Crystal record: Ta3Te (Pm-3n)

This crystal was derived from Nb3Te (Pm-3n) by replacing Nb by Ta.

Method
We optimised the atoms and lattice with plane-wave r2SCAN in our DFT code, keeping the symmetry. For comparison we relaxed it with PBEsol (our DFT code) and the machine-learned potential SevenNet-l3i5.

Computing times, on virtual CPUs of a shared AMD EPYC server
Method | k-points | One run
r2SCAN (our DFT code) | 7×7×7 | 17 s on 1 CPU
PBEsol (our DFT code) | 7×7×7 | 11 s on 1 CPU
r2SCAN+SOC (our DFT code) | 7×7×7 | 56 s on 1 CPU
r2SCAN-L (VASP) | 7×7×7 | not given
HSE06 (our DFT code) | 6×6×6 | 63 s on 4 CPUs
HSEsol+SOC (our DFT code) | 6×6×6 | 1.9 min on 16 CPUs
SevenNet-l3i5 | n/a | under 1 s on 1 CPU
One run is the wall time to compute the 8-atom cell from scratch, at fixed geometry with those k-points, plus any analysis of its bands, orbitals and charges, which differs between methods.

The resistivity is only the part that phonons cause in a perfect, ordered crystal, by the Boltzmann equation with harmonic phonons and no thermal expansion. In tests, half of 74 compounds measured 1.1 to 2 times r2SCAN's value, or 1.2 to 2.1 times PBEsol's, in part from their defects. A quarter measured more, carbides often several times as much, and a few about a third less than was computed. Spin-orbit coupling is left out, and can matter with Ta: in tests with Ta, W, Re, Ir and Pt, leaving it out put the resistivity 4 to 36% low. The density of states is a broadened average over interpolated bands, and can be 20% or more from the value at the Fermi level itself.

Structure
The crystal is cubic, Pm-3n (No. 223), with a = 5.272 Å. Its sites are Ta 6c (0, 1/2, 1/4); Te 2a (0, 0, 0).

Properties
Property | r2SCAN | PBEsol | SevenNet-l3i5
Formation energy (eV/atom) | 0.045 | 0.015 | 0.013
Volume per atom (Å³) | 18.31 | 18.01 | 18.37
Resistivity from phonons at 300 K (mean over directions), in μΩ cm | 38.4 | 36.5 | n/a
Bulk modulus (GPa) | n/a | 195 | 186
Density of states at E_F (states/eV per atom) | 0.49 | 0.53 | n/a
Shear modulus (GPa) | n/a | 92 | 68

It has no band gap in r2SCAN, and the states at the Fermi level are mainly Ta d. It has none in HSE06 or HSEsol+SOC either.

Stability
At 0 K, r2SCAN finds no imaginary vibration in a supercell of 64 atoms. In r2SCAN it is unstable against its elements.